Relaxed structures: LiZn2GaO4

In LiZn2GaO4, one Zn atom in 8 was replaced by Al, Cu or Ag. All runs used one cell of 32 atoms, in which the atoms and the lattice relaxed.

LiZn2GaO4 (I-42m), relaxed in r2SCAN+D4:
{"group": "I-42m", "cell": {"a": 4.49, "c": 8.852}, "sites": [["Ga", "2b", 0, 0, 0.5], ["Li", "2a", 0, 0, 0], ["O", "8i", 0.2387, 0.2387, 0.6201], ["Zn", "4d", 0, 0.5, 0.25]]}

LiZn2GaO4 (I-42m), relaxed in PBE0:
{"group": "I-42m", "cell": {"a": 4.522, "c": 8.889}, "sites": [["Ga", "2b", 0, 0, 0.5], ["Li", "2a", 0, 0, 0], ["O", "8i", 0.2366, 0.2366, 0.6205], ["Zn", "4d", 0, 0.5, 0.25]]}

Al substituting for Zn in LiZn2GaO4 (I-42m), 1 in 8, relaxed in r2SCAN:
{"group": "I-4", "cell": {"a": 6.38, "c": 17.732}, "sites": [["Al", "2d", 0, 0.5, 0.75], ["Ga", "8g", 0.2448, 0.752, 0.625], ["Li", "8g", 0.2482, 0.7503, 0.3753], ["O", "8g", 0.0085, 0.7471, 0.5644], ["O", "8g", 0.0104, 0.2486, 0.3145], ["O", "8g", 0.0124, 0.7547, 0.068], ["O", "8g", 0.0167, 0.2715, 0.8084], ["Zn", "2a", 0, 0, 0], ["Zn", "2b", 0, 0, 0.5], ["Zn", "2c", 0, 0.5, 0.25], ["Zn", "4e", 0, 0, 0.2504], ["Zn", "4f", 0, 0.5, 0.003]]}

Al substituting for Zn in LiZn2GaO4 (I-42m), 1 in 8, relaxed in PBEsol:
{"group": "I-4", "cell": {"a": 6.383, "c": 17.714}, "sites": [["Al", "2d", 0, 0.5, 0.75], ["Ga", "8g", 0.2449, 0.7521, 0.6248], ["Li", "8g", 0.2485, 0.75, 0.3753], ["O", "8g", 0.0075, 0.7471, 0.5643], ["O", "8g", 0.0096, 0.2488, 0.3145], ["O", "8g", 0.0116, 0.7545, 0.0677], ["O", "8g", 0.0153, 0.2703, 0.8086], ["Zn", "2a", 0, 0, 0], ["Zn", "2b", 0, 0, 0.5], ["Zn", "2c", 0, 0.5, 0.25], ["Zn", "4e", 0, 0, 0.2505], ["Zn", "4f", 0, 0.5, 0.0029]]}

Al substituting for Zn in LiZn2GaO4 (I-42m), 1 in 8, relaxed in r2SCAN+D4:
{"group": "I-4", "cell": {"a": 6.356, "c": 17.691}, "sites": [["Al", "2d", 0, 0.5, 0.75], ["Ga", "8g", 0.2448, 0.7522, 0.6249], ["Li", "8g", 0.2487, 0.7504, 0.3752], ["O", "8g", 0.0076, 0.747, 0.5646], ["O", "8g", 0.0094, 0.2486, 0.3147], ["O", "8g", 0.0115, 0.7547, 0.0681], ["O", "8g", 0.016, 0.2714, 0.8085], ["Zn", "2a", 0, 0, 0], ["Zn", "2b", 0, 0, 0.5], ["Zn", "2c", 0, 0.5, 0.25], ["Zn", "4e", 0, 0, 0.2502], ["Zn", "4f", 0, 0.5, 0.003]]}

Cu substituting for Zn in LiZn2GaO4 (I-42m), 1 in 8, spin-polarized, relaxed in r2SCAN:
{"group": "I-4", "cell": {"a": 6.339, "c": 17.894}, "sites": [["Cu", "2d", 0, 0.5, 0.75], ["Ga", "8g", 0.249, 0.75, 0.6249], ["Li", "8g", 0.2488, 0.7506, 0.375], ["O", "8g", 0.0103, 0.2504, 0.8157], ["O", "8g", 0.0112, 0.7502, 0.5647], ["O", "8g", 0.0121, 0.7497, 0.0649], ["O", "8g", 0.0127, 0.2493, 0.3145], ["Zn", "2a", 0, 0, 0], ["Zn", "2b", 0, 0, 0.5], ["Zn", "2c", 0, 0.5, 0.25], ["Zn", "4e", 0, 0, 0.2492], ["Zn", "4f", 0, 0.5, 0]]}

Cu substituting for Zn in LiZn2GaO4 (I-42m), 1 in 8, spin-polarized, relaxed in PBEsol:
{"group": "I-4", "cell": {"a": 6.342, "c": 17.87}, "sites": [["Cu", "2d", 0, 0.5, 0.75], ["Ga", "8g", 0.249, 0.7498, 0.6249], ["Li", "8g", 0.2488, 0.7507, 0.375], ["O", "8g", 0.0093, 0.2505, 0.8156], ["O", "8g", 0.0103, 0.7501, 0.5646], ["O", "8g", 0.0112, 0.7498, 0.0648], ["O", "8g", 0.012, 0.2492, 0.3144], ["Zn", "2a", 0, 0, 0], ["Zn", "2b", 0, 0, 0.5], ["Zn", "2c", 0, 0.5, 0.25], ["Zn", "4e", 0, 0, 0.2492], ["Zn", "4f", 0, 0.5, 0.0001]]}

Cu substituting for Zn in LiZn2GaO4 (I-42m), 1 in 8, spin-polarized, relaxed in r2SCAN+D4:
{"group": "I-4", "cell": {"a": 6.314, "c": 17.861}, "sites": [["Cu", "2d", 0, 0.5, 0.75], ["Ga", "8g", 0.249, 0.75, 0.6249], ["Li", "8g", 0.2487, 0.7504, 0.375], ["O", "8g", 0.0094, 0.2504, 0.8159], ["O", "8g", 0.0103, 0.7502, 0.5649], ["O", "8g", 0.0114, 0.7498, 0.065], ["O", "8g", 0.0119, 0.2493, 0.3147], ["Zn", "2a", 0, 0, 0], ["Zn", "2b", 0, 0, 0.5], ["Zn", "2c", 0, 0.5, 0.25], ["Zn", "4e", 0, 0, 0.2492], ["Zn", "4f", 0, 0.5, 0]]}

Ag substituting for Zn in LiZn2GaO4 (I-42m), 1 in 8, spin-polarized, relaxed in r2SCAN:
{"group": "I-4", "cell": {"a": 6.385, "c": 18.021}, "sites": [["Ag", "2d", 0, 0.5, 0.75], ["Ga", "8g", 0.2436, 0.7455, 0.1228], ["Li", "8g", 0.2457, 0.7483, 0.3772], ["O", "8g", 0.0089, 0.2269, 0.8231], ["O", "8g", 0.0107, 0.7441, 0.0614], ["O", "8g", 0.0143, 0.7539, 0.5658], ["O", "8g", 0.0148, 0.2503, 0.3142], ["Zn", "2a", 0, 0, 0], ["Zn", "2b", 0, 0, 0.5], ["Zn", "2c", 0, 0.5, 0.25], ["Zn", "4e", 0, 0, 0.25], ["Zn", "4f", 0, 0.5, 0.5044]]}

Ag substituting for Zn in LiZn2GaO4 (I-42m), 1 in 8, spin-polarized, relaxed in PBEsol:
{"group": "I-4", "cell": {"a": 6.386, "c": 17.989}, "sites": [["Ag", "2d", 0, 0.5, 0.75], ["Ga", "8g", 0.244, 0.746, 0.123], ["Li", "8g", 0.2457, 0.7487, 0.377], ["O", "8g", 0.008, 0.2279, 0.8226], ["O", "8g", 0.0098, 0.7445, 0.0615], ["O", "8g", 0.0134, 0.7536, 0.5656], ["O", "8g", 0.0138, 0.2503, 0.3142], ["Zn", "2a", 0, 0, 0], ["Zn", "2b", 0, 0, 0.5], ["Zn", "2c", 0, 0.5, 0.25], ["Zn", "4e", 0, 0, 0.2501], ["Zn", "4f", 0, 0.5, 0.504]]}

Ag substituting for Zn in LiZn2GaO4 (I-42m), 1 in 8, spin-polarized, relaxed in r2SCAN+D4:
{"group": "I-4", "cell": {"a": 6.359, "c": 17.986}, "sites": [["Ag", "2d", 0, 0.5, 0.75], ["Ga", "8g", 0.2435, 0.7455, 0.1228], ["Li", "8g", 0.2455, 0.7484, 0.3772], ["O", "8g", 0.0081, 0.2269, 0.8233], ["O", "8g", 0.0098, 0.744, 0.0615], ["O", "8g", 0.0135, 0.754, 0.5659], ["O", "8g", 0.0139, 0.2503, 0.3143], ["Zn", "2a", 0, 0, 0], ["Zn", "2b", 0, 0, 0.5], ["Zn", "2c", 0, 0.5, 0.25], ["Zn", "4e", 0, 0, 0.25], ["Zn", "4f", 0, 0.5, 0.5045]]}

Ag substituting for Zn in LiZn2GaO4 (I-42m), 1 in 8, spin-polarized, relaxed in PBE0:
{"group": "I-4", "cell": {"a": 6.402, "c": 18.072}, "sites": [["Ag", "2d", 0, 0.5, 0.75], ["Ga", "8g", 0.2438, 0.7457, 0.1228], ["Li", "8g", 0.2463, 0.7482, 0.3772], ["O", "8g", 0.0099, 0.2274, 0.8228], ["O", "8g", 0.0119, 0.7444, 0.0614], ["O", "8g", 0.0155, 0.7536, 0.5656], ["O", "8g", 0.0161, 0.2506, 0.3143], ["Zn", "2a", 0, 0, 0], ["Zn", "2b", 0, 0, 0.5], ["Zn", "2c", 0, 0.5, 0.25], ["Zn", "4e", 0, 0, 0.2504], ["Zn", "4f", 0, 0.5, 0.5041]]}
